Relaxed structures: In2Ga3P4Sb

In In2Ga3P4Sb, every P atom was replaced by N or As. Each began in the structure of In2Ga3P4Sb, and the atoms and the lattice relaxed within its symmetry.

In2Ga3N4Sb (R3m), unstable to distortion according to a learned potential, relaxed in PBEsol (VASP):
{"group": "R3m", "cell": {"a": 3.322, "c": 50.116}, "sites": [["Ga", "3a", 0, 0, 0.1968], ["Ga", "3a", 0, 0, 0.4189], ["Ga", "3a", 0, 0, 0.9748], ["In", "3a", 0, 0, 0.5853], ["In", "3a", 0, 0, 0.8081], ["N", "3a", 0, 0, 0.1585], ["N", "3a", 0, 0, 0.5421], ["N", "3a", 0, 0, 0.7648], ["N", "3a", 0, 0, 0.9358], ["Sb", "3a", 0, 0, 0.3648]]}

In2Ga3As4Sb (R3m), relaxed in r2SCAN (VASP):
{"group": "R3m", "cell": {"a": 4.204, "c": 51.57}, "sites": [["As", "3a", 0, 0, 0.1524], ["As", "3a", 0, 0, 0.5478], ["As", "3a", 0, 0, 0.7494], ["As", "3a", 0, 0, 0.9509], ["Ga", "3a", 0, 0, 0.2], ["Ga", "3a", 0, 0, 0.4015], ["Ga", "3a", 0, 0, 0.9982], ["In", "3a", 0, 0, 0.5991], ["In", "3a", 0, 0, 0.8007], ["Sb", "3a", 0, 0, 0.3499]]}

In2Ga3As4Sb (R3m), relaxed in PBEsol (VASP):
{"group": "R3m", "cell": {"a": 4.194, "c": 51.442}, "sites": [["As", "3a", 0, 0, 0.1524], ["As", "3a", 0, 0, 0.5477], ["As", "3a", 0, 0, 0.7494], ["As", "3a", 0, 0, 0.9508], ["Ga", "3a", 0, 0, 0.2], ["Ga", "3a", 0, 0, 0.4017], ["Ga", "3a", 0, 0, 0.9982], ["In", "3a", 0, 0, 0.599], ["In", "3a", 0, 0, 0.8007], ["Sb", "3a", 0, 0, 0.3501]]}

In2Ga3As4Sb (R3m), held on the lattice of In2Ga3P4Sb, relaxed in r2SCAN (VASP):
{"group": "R3m", "cell": {"a": 4.081, "c": 50.145}, "sites": [["As", "3a", 0, 0, 0.049], ["As", "3a", 0, 0, 0.2508], ["As", "3a", 0, 0, 0.4524], ["As", "3a", 0, 0, 0.8475], ["Ga", "3a", 0, 0, 0.0016], ["Ga", "3a", 0, 0, 0.5984], ["Ga", "3a", 0, 0, 0.7999], ["In", "3a", 0, 0, 0.1995], ["In", "3a", 0, 0, 0.4011], ["Sb", "3a", 0, 0, 0.6498]]}

In2Ga3As4Sb (R3m), held on the lattice of In2Ga3P4Sb, relaxed in PBEsol (VASP):
{"group": "R3m", "cell": {"a": 4.067, "c": 49.971}, "sites": [["As", "3a", 0, 0, 0.1525], ["As", "3a", 0, 0, 0.5475], ["As", "3a", 0, 0, 0.7491], ["As", "3a", 0, 0, 0.9509], ["Ga", "3a", 0, 0, 0.2002], ["Ga", "3a", 0, 0, 0.4018], ["Ga", "3a", 0, 0, 0.9983], ["In", "3a", 0, 0, 0.5987], ["In", "3a", 0, 0, 0.8004], ["Sb", "3a", 0, 0, 0.3504]]}
